Relaxed structures: Ta2NbCN2

Biaxial strain was applied to Ta2NbCN2 in the (100) plane. Positive strain is tensile. Indices refer to the conventional cell of the ordered crystal (Pm). On the hexagonal axes of the simpler crystal in which C and N aren't told apart, (100) is of the type {10-10}. The atoms and the rest of the lattice relaxed, so that the only stress is the imposed one.

Ta2NbCN2 (Pm), -1.5% biaxial strain in the (100) plane, relaxed in PBE:
{"group": "Pm", "cell": {"a": 5.22, "b": 2.891, "c": 5.248, "beta": 118.81}, "sites": [["C", "1a", 0.9971, 0, 0.608], ["N", "1a", 0.3903, 0, 0.3865], ["N", "1a", 0.6103, 0, 0.9997], ["Nb", "1b", 0.3318, 0.5, 0.6661], ["Ta", "1a", 0.0029, 0, 0.0077], ["Ta", "1b", 0.6676, 0.5, 0.332]]}

Ta2NbCN2 (Pm), +1.5% biaxial strain in the (100) plane, relaxed in PBE:
{"group": "Pm", "cell": {"a": 5.2, "b": 2.979, "c": 5.288, "beta": 118.3}, "sites": [["C", "1a", 0.3912, 0, 0.0005], ["N", "1a", 0.0072, 0, 0.391], ["N", "1a", 0.6112, 0, 0.6112], ["Nb", "1b", 0.6671, 0.5, 0.3306], ["Ta", "1a", 0.9888, 0, 0.9971], ["Ta", "1b", 0.3344, 0.5, 0.6695]]}

Ta2NbCN2 (Pm), +3% biaxial strain in the (100) plane, relaxed in PBE:
{"group": "Pm", "cell": {"a": 5.18, "b": 3.023, "c": 5.271, "beta": 117.03}, "sites": [["C", "1a", 0.392, 0, 0.0023], ["N", "1a", 0.009, 0, 0.3908], ["N", "1a", 0.611, 0, 0.6113], ["Nb", "1b", 0.6682, 0.5, 0.3306], ["Ta", "1a", 0.9855, 0, 0.994], ["Ta", "1b", 0.3343, 0.5, 0.6709]]}

Ta2NbCN2 (Pm), +3% biaxial strain in the (100) plane, other dimensions held, relaxed in PBE:
{"group": "Pm", "cell": {"a": 5.261, "b": 3.023, "c": 5.349, "beta": 118.08}, "sites": [["C", "1a", 0.3892, 0, 0.0002], ["N", "1a", 0.0077, 0, 0.389], ["N", "1a", 0.6128, 0, 0.6135], ["Nb", "1b", 0.6672, 0.5, 0.3302], ["Ta", "1a", 0.9882, 0, 0.9967], ["Ta", "1b", 0.335, 0.5, 0.6703]]}
